Relaxed structures: IrIn2

Biaxial strain was applied to IrIn2 in the (001) plane. Positive strain is tensile. The atoms and the rest of the lattice relaxed, so that the only stress is the imposed one.

IrIn2 (Fddd), relaxed in r2SCAN (our DFT code):
{"group": "Fddd", "origin": 2, "cell": {"a": 5.36, "b": 9.895, "c": 18.071}, "sites": [["In", "16f", 0.125, 0.2794, 0.625], ["In", "16g", 0.125, 0.125, 0.039], ["Ir", "16g", 0.125, 0.125, 0.4939]]}

IrIn2 (Fddd), relaxed in PBEsol (our DFT code):
{"group": "Fddd", "origin": 2, "cell": {"a": 5.333, "b": 9.783, "c": 18.04}, "sites": [["In", "16f", 0.125, 0.2809, 0.625], ["In", "16g", 0.125, 0.125, 0.0399], ["Ir", "16g", 0.125, 0.125, 0.4943]]}

IrIn2 (Fddd), relaxed in vdW-DF3-opt1 (Quantum ESPRESSO):
{"group": "Fddd", "origin": 2, "cell": {"a": 5.347, "b": 9.818, "c": 18.06}, "sites": [["In", "16f", 0.125, 0.2808, 0.625], ["In", "16g", 0.125, 0.125, 0.0404], ["Ir", "16g", 0.125, 0.125, 0.4942]]}

IrIn2 (Fddd), relaxed in HSE06 (our DFT code):
{"group": "Fddd", "origin": 2, "cell": {"a": 5.339, "b": 9.875, "c": 18.111}, "sites": [["In", "16f", 0.125, 0.2792, 0.625], ["In", "16g", 0.125, 0.125, 0.0366], ["Ir", "16g", 0.125, 0.125, 0.4938]]}

IrIn2 (Fddd), relaxed in optB88-vdW (SIESTA):
{"group": "Fddd", "origin": 2, "cell": {"a": 5.442, "b": 9.958, "c": 18.34}, "sites": [["In", "16f", 0.125, 0.2816, 0.625], ["In", "16g", 0.125, 0.125, 0.041], ["Ir", "16g", 0.125, 0.125, 0.4945]]}

IrIn2 (Fddd), -3% biaxial strain in the (001) plane, relaxed in r2SCAN (our DFT code):
{"group": "Fddd", "origin": 2, "cell": {"a": 5.199, "b": 9.599, "c": 18.522}, "sites": [["In", "16f", 0.125, 0.28, 0.625], ["In", "16g", 0.125, 0.125, 0.0413], ["Ir", "16g", 0.125, 0.125, 0.4927]]}

IrIn2 (Fddd), -3% biaxial strain in the (001) plane, relaxed in PBEsol (our DFT code):
{"group": "Fddd", "origin": 2, "cell": {"a": 5.173, "b": 9.489, "c": 18.485}, "sites": [["In", "16f", 0.125, 0.2814, 0.625], ["In", "16g", 0.125, 0.125, 0.0422], ["Ir", "16g", 0.125, 0.125, 0.493]]}

IrIn2 (Fddd), -3% biaxial strain in the (001) plane, relaxed in HSE06 (our DFT code):
{"group": "Fddd", "origin": 2, "cell": {"a": 5.177, "b": 9.581, "c": 18.513}, "sites": [["In", "16f", 0.125, 0.2802, 0.125], ["In", "16g", 0.125, 0.125, 0.5391], ["Ir", "16g", 0.125, 0.125, 0.2573]]}

IrIn2 (Fddd), -1.5% biaxial strain in the (001) plane, relaxed in r2SCAN (our DFT code):
{"group": "Fddd", "origin": 2, "cell": {"a": 5.279, "b": 9.747, "c": 18.291}, "sites": [["In", "16f", 0.125, 0.2796, 0.625], ["In", "16g", 0.125, 0.125, 0.04], ["Ir", "16g", 0.125, 0.125, 0.4933]]}

IrIn2 (Fddd), -1.5% biaxial strain in the (001) plane, relaxed in PBEsol (our DFT code):
{"group": "Fddd", "origin": 2, "cell": {"a": 5.253, "b": 9.636, "c": 18.256}, "sites": [["In", "16f", 0.125, 0.2811, 0.625], ["In", "16g", 0.125, 0.125, 0.0409], ["Ir", "16g", 0.125, 0.125, 0.4937]]}

IrIn2 (Fddd), -1.5% biaxial strain in the (001) plane, relaxed in HSE06 (our DFT code):
{"group": "Fddd", "origin": 2, "cell": {"a": 5.257, "b": 9.729, "c": 18.308}, "sites": [["In", "16f", 0.125, 0.2796, 0.625], ["In", "16g", 0.125, 0.125, 0.0377], ["Ir", "16g", 0.125, 0.125, 0.4933]]}

IrIn2 (Fddd), +1.5% biaxial strain in the (001) plane, relaxed in r2SCAN (our DFT code):
{"group": "Fddd", "origin": 2, "cell": {"a": 5.44, "b": 10.044, "c": 17.857}, "sites": [["In", "16f", 0.125, 0.2794, 0.125], ["In", "16g", 0.125, 0.125, 0.5384], ["Ir", "16g", 0.125, 0.125, 0.2554]]}

IrIn2 (Fddd), +1.5% biaxial strain in the (001) plane, relaxed in PBEsol (our DFT code):
{"group": "Fddd", "origin": 2, "cell": {"a": 5.413, "b": 9.929, "c": 17.834}, "sites": [["In", "16f", 0.125, 0.2808, 0.625], ["In", "16g", 0.125, 0.125, 0.0391], ["Ir", "16g", 0.125, 0.125, 0.4949]]}

IrIn2 (Fddd), +1.5% biaxial strain in the (001) plane, relaxed in HSE06 (our DFT code):
{"group": "Fddd", "origin": 2, "cell": {"a": 5.418, "b": 10.025, "c": 17.92}, "sites": [["In", "16f", 0.125, 0.279, 0.625], ["In", "16g", 0.125, 0.125, 0.0361], ["Ir", "16g", 0.125, 0.125, 0.4944]]}

IrIn2 (Fddd), +3% biaxial strain in the (001) plane, relaxed in r2SCAN (our DFT code):
{"group": "Fddd", "origin": 2, "cell": {"a": 5.52, "b": 10.193, "c": 17.647}, "sites": [["In", "16f", 0.125, 0.2795, 0.625], ["In", "16g", 0.125, 0.125, 0.0381], ["Ir", "16g", 0.125, 0.125, 0.4952]]}

IrIn2 (Fddd), +3% biaxial strain in the (001) plane, relaxed in PBEsol (our DFT code):
{"group": "Fddd", "origin": 2, "cell": {"a": 5.493, "b": 10.076, "c": 17.631}, "sites": [["In", "16f", 0.125, 0.2809, 0.625], ["In", "16g", 0.125, 0.125, 0.0387], ["Ir", "16g", 0.125, 0.125, 0.4954]]}

IrIn2 (Fddd), +3% biaxial strain in the (001) plane, relaxed in vdW-DF3-opt1 (Quantum ESPRESSO):
{"group": "Fddd", "origin": 2, "cell": {"a": 5.508, "b": 10.113, "c": 17.637}, "sites": [["In", "16f", 0.125, 0.2811, 0.625], ["In", "16g", 0.125, 0.125, 0.0394], ["Ir", "16g", 0.125, 0.125, 0.4955]]}

IrIn2 (Fddd), +3% biaxial strain in the (001) plane, relaxed in HSE06 (our DFT code):
{"group": "Fddd", "origin": 2, "cell": {"a": 5.498, "b": 10.174, "c": 17.718}, "sites": [["In", "16f", 0.125, 0.2789, 0.625], ["In", "16g", 0.125, 0.125, 0.0363], ["Ir", "16g", 0.125, 0.125, 0.495]]}

IrIn2 (Fddd), +3% biaxial strain in the (001) plane, relaxed in optB88-vdW (SIESTA):
{"group": "Fddd", "origin": 2, "cell": {"a": 5.606, "b": 10.257, "c": 17.923}, "sites": [["In", "16f", 0.125, 0.2818, 0.625], ["In", "16g", 0.125, 0.125, 0.0401], ["Ir", "16g", 0.125, 0.125, 0.4957]]}

IrIn2 (Fddd), +3% biaxial strain in the (001) plane, other dimensions held, relaxed in r2SCAN (our DFT code):
{"group": "Fddd", "origin": 2, "cell": {"a": 5.52, "b": 10.193, "c": 18.07}, "sites": [["In", "16f", 0.125, 0.2782, 0.625], ["In", "16g", 0.125, 0.125, 0.0368], ["Ir", "16g", 0.125, 0.125, 0.4942]]}

IrIn2 (Fddd), +3% biaxial strain in the (001) plane, other dimensions held, relaxed in PBEsol (our DFT code):
{"group": "Fddd", "origin": 2, "cell": {"a": 5.493, "b": 10.076, "c": 18.04}, "sites": [["In", "16f", 0.125, 0.2796, 0.125], ["In", "16g", 0.125, 0.125, 0.5377], ["Ir", "16g", 0.125, 0.125, 0.2555]]}

IrIn2 (Fddd), +3% biaxial strain in the (001) plane, other dimensions held, relaxed in HSE06 (our DFT code):
{"group": "Fddd", "origin": 2, "cell": {"a": 5.498, "b": 10.174, "c": 18.117}, "sites": [["In", "16f", 0.125, 0.2778, 0.625], ["In", "16g", 0.125, 0.125, 0.0331], ["Ir", "16g", 0.125, 0.125, 0.494]]}
